Monoclinic AgGeNS from first principles

This crystal was modelled from AgCNS (C2/c) by replacing C by Ge.

How was it computed?
We optimised the atoms and lattice with plane-wave PBEsol in our DFT code, keeping the symmetry. We then ran the hybrid HSE06 (VASP) on the result.

Computing times, on virtual CPUs of a shared Intel Xeon server
Method | k-points | One run
PBEsol (our DFT code) | 4×4×3 | 95 s on 1 CPU
r2SCAN (our DFT code) | 4×4×3 | 89 s on 1 CPU
HLE17 (VASP) | 4×4×3 | not given
DD-PBE0 (VASP) | 2×2×2 | not given
HSE06 (VASP) | 2×2×2 | not given
One run is the wall time to compute the 16-atom cell from scratch, at fixed geometry with those k-points, plus any analysis of its bands, orbitals and charges, which differs between methods. One run of DD-PBE0 (VASP) leaves out the run for its permittivity.

An atom moved by 1.1 Å as the cell relaxed, so its bonds may not be those that it was built with. The cell's proportions changed by 53% as it relaxed. The formation energy's elemental references include the S8 molecule.

Where are the atoms?
The crystal is monoclinic (C2/c). Its primitive cell in POSCAR format:
AgGeNS
1.0
4.4443 -5.1781 -0.2621
4.4443 5.1781 -0.2621
-1.0541 0 6.8424
Ge N S Ag
4 4 4 4
Direct
0.6541 0.6361 0.5364
0.3459 0.3639 0.4636
0.3639 0.3459 0.9636
0.6361 0.6541 0.0364
0.6175 0.3618 0.5022
0.3825 0.6382 0.4978
0.6382 0.3825 0.9978
0.3618 0.6175 0.0022
0.1644 0.1955 0.6658
0.8356 0.8045 0.3342
0.8045 0.8356 0.8342
0.1955 0.1644 0.1658
0.8824 0.2575 0.0779
0.1176 0.7425 0.9221
0.7425 0.1176 0.4221
0.2575 0.8824 0.5779

What does the calculation predict?
Method | Band gap (eV) | Formation energy (eV/atom) | Volume per atom (Å³) | Harmonic-mean electron mass (m_e)
PBEsol | 0.59 | 0.169 | 19.50 | 0.320
HSE06 | 1.74 | n/a | n/a | n/a

In PBEsol the gap is indirect; the valence edge is mainly N p.

What is known of its stability?
At 0 K, PBEsol finds a vibration that is very soft or unstable, though r2SCAN in our DFT code finds no imaginary vibration at the zone centre. In PBEsol it is unstable against its elements.